Relaxed structures: ScAgGa

In ScAgGa, one Sc atom in 12 was replaced by Hf or Ta. All runs used one cell of 36 atoms, in which the atoms and the lattice relaxed.

ScAgGa (P63/mmc), relaxed in HSE06:
{"group": "P6_3/mmc", "cell": {"a": 4.47, "c": 6.471}, "sites": [["Ag", "2d", "1/3", "2/3", 0.75], ["Ga", "2c", "1/3", "2/3", 0.25], ["Sc", "2a", 0, 0, 0]]}

ScAgGa (P63/mmc), relaxed in HISS:
{"group": "P6_3/mmc", "cell": {"a": 4.459, "c": 6.475}, "sites": [["Ag", "2d", "1/3", "2/3", 0.75], ["Ga", "2c", "1/3", "2/3", 0.25], ["Sc", "2a", 0, 0, 0]]}

Hf substituting for Sc in ScAgGa (P63/mmc), 1 in 12, relaxed in r2SCAN:
{"group": "P-31m", "cell": {"a": 7.735, "c": 12.758}, "sites": [["Ag", "6k", 0, 0.3334, 0.6146], ["Ag", "6k", 0, 0.3386, 0.1342], ["Ga", "6k", 0, 0.3287, 0.8922], ["Ga", "6k", 0, 0.3327, 0.3639], ["Hf", "1a", 0, 0, 0], ["Sc", "1b", 0, 0, 0.5], ["Sc", "2c", "1/3", "2/3", 0], ["Sc", "2d", "1/3", "2/3", 0.5], ["Sc", "2e", 0, 0, 0.2476], ["Sc", "4h", "1/3", "2/3", 0.2508]]}

Hf substituting for Sc in ScAgGa (P63/mmc), 1 in 12, relaxed in PBEsol:
{"group": "P-31m", "cell": {"a": 7.714, "c": 12.447}, "sites": [["Ag", "6k", 0, 0.3334, 0.6164], ["Ag", "6k", 0, 0.3373, 0.1317], ["Ga", "6k", 0, 0.33, 0.8879], ["Ga", "6k", 0, 0.3328, 0.3664], ["Hf", "1a", 0, 0, 0], ["Sc", "1b", 0, 0, 0.5], ["Sc", "2c", "1/3", "2/3", 0], ["Sc", "2d", "1/3", "2/3", 0.5], ["Sc", "2e", 0, 0, 0.2474], ["Sc", "4h", "1/3", "2/3", 0.2507]]}

Hf substituting for Sc in ScAgGa (P63/mmc), 1 in 12, relaxed in HSE06:
{"group": "P-31m", "cell": {"a": 7.754, "c": 12.883}, "sites": [["Ag", "6k", 0, 0.3333, 0.6161], ["Ag", "6k", 0, 0.339, 0.1354], ["Ga", "6k", 0, 0.3281, 0.8924], ["Ga", "6k", 0, 0.3327, 0.3631], ["Hf", "1a", 0, 0, 0], ["Sc", "1b", 0, 0, 0.5], ["Sc", "2c", "1/3", "2/3", 0], ["Sc", "2d", "1/3", "2/3", 0.5], ["Sc", "2e", 0, 0, 0.248], ["Sc", "4h", "1/3", "2/3", 0.2509]]}

Ta substituting for Sc in ScAgGa (P63/mmc), 1 in 12, relaxed in r2SCAN:
{"group": "P-31m", "cell": {"a": 7.728, "c": 12.683}, "sites": [["Ag", "6k", 0, 0.3333, 0.6149], ["Ag", "6k", 0, 0.3445, 0.1343], ["Ga", "6k", 0, 0.3209, 0.8973], ["Ga", "6k", 0, 0.3317, 0.3619], ["Sc", "1b", 0, 0, 0.5], ["Sc", "2c", "1/3", "2/3", 0], ["Sc", "2d", "1/3", "2/3", 0.5], ["Sc", "2e", 0, 0, 0.2404], ["Sc", "4h", "1/3", "2/3", 0.251], ["Ta", "1a", 0, 0, 0]]}

Ta substituting for Sc in ScAgGa (P63/mmc), 1 in 12, relaxed in PBEsol:
{"group": "P-31m", "cell": {"a": 7.698, "c": 12.42}, "sites": [["Ag", "6k", 0, 0.333, 0.6157], ["Ag", "6k", 0, 0.3424, 0.1317], ["Ga", "6k", 0, 0.3231, 0.8935], ["Ga", "6k", 0, 0.3321, 0.3644], ["Sc", "1b", 0, 0, 0.5], ["Sc", "2c", "1/3", "2/3", 0], ["Sc", "2d", "1/3", "2/3", 0.5], ["Sc", "2e", 0, 0, 0.2408], ["Sc", "4h", "1/3", "2/3", 0.251], ["Ta", "1a", 0, 0, 0]]}

Ta substituting for Sc in ScAgGa (P63/mmc), 1 in 12, relaxed in HSE06:
{"group": "P-31m", "cell": {"a": 7.754, "c": 12.768}, "sites": [["Ag", "6k", 0, 0.3334, 0.6168], ["Ag", "6k", 0, 0.3456, 0.1352], ["Ga", "6k", 0, 0.3195, 0.898], ["Ga", "6k", 0, 0.3315, 0.3609], ["Sc", "1b", 0, 0, 0.5], ["Sc", "2c", "1/3", "2/3", 0], ["Sc", "2d", "1/3", "2/3", 0.5], ["Sc", "2e", 0, 0, 0.2402], ["Sc", "4h", "1/3", "2/3", 0.2511], ["Ta", "1a", 0, 0, 0]]}

Ta substituting for Sc in ScAgGa (P63/mmc), 1 in 12, relaxed in HISS:
{"group": "P-31m", "cell": {"a": 7.735, "c": 12.767}, "sites": [["Ag", "6k", 0, 0.3335, 0.6172], ["Ag", "6k", 0, 0.346, 0.1354], ["Ga", "6k", 0, 0.319, 0.8985], ["Ga", "6k", 0, 0.3315, 0.3606], ["Sc", "1b", 0, 0, 0.5], ["Sc", "2c", "1/3", "2/3", 0], ["Sc", "2d", "1/3", "2/3", 0.5], ["Sc", "2e", 0, 0, 0.2404], ["Sc", "4h", "1/3", "2/3", 0.2513], ["Ta", "1a", 0, 0, 0]]}
